Crystal record: Sn4S5Te2Se (Pm)

Sn4S5Te2Se was derived from Sn4S5Se3 (Pm; itself made from SnS2 by substitution) by replacing 66.7% of the Se by Te in an ordered pattern.

The geometry is from PBE+D3(BJ) (VASP, 450 eV cutoff) under symmetry constraints. Single-point runs followed with r2SCAN+rVV10 (VASP).

Computing times, on virtual CPUs of a shared server
Method | k-points | One run
PBE+D3(BJ) (VASP) | 5×8×3 | 3.2 min on 4 CPUs
r2SCAN+rVV10 (VASP) | 5×8×3 | 4.1 min on 6 CPUs
One run is the wall time to compute the 12-atom cell from scratch, at fixed geometry with those k-points, plus any analysis of its bands, orbitals and charges, which differs between methods.

The density of states is a broadened average over interpolated bands, and can be 20% or more from the value at the Fermi level itself. The formation energy's elemental references include the S8 molecule.

Method | Formation energy (eV/atom) | Volume per atom (Å³) | Density of states within 0.4 eV of E_F (states/eV per atom)
PBE+D3(BJ) | −0.365 | 25.23 | 0.20
r2SCAN+rVV10 | n/a | n/a | 0.15

It has no band gap in PBE+D3(BJ), and the states at the Fermi level are mainly Te p, Sn s and S p.

Its PBE+D3(BJ) energy of mixing from Sn4S5Se3 and Sn4S5Te3 in the Pm structure is +5 meV/atom.

The crystal is monoclinic (Pm). Its primitive cell in POSCAR format:
Sn4S5Te2Se
1.0
6.597 0 -0.0108
0 3.7587 0
-0.0204 0 12.2092
S Te Se Sn
5 2 1 4
Direct
0.8336 0.5 0.7469
0.9926 0 0.5081
0.3277 0 0.7451
0.6677 0 0.2436
0.4987 0.5 0.5091
0.1698 0.5 0.2799
0.5063 0.5 0.9687
0.0038 0 0.9937
0.1631 0.5 0.6261
0.8345 0.5 0.1258
0.6633 0 0.6287
0.3389 0 0.1245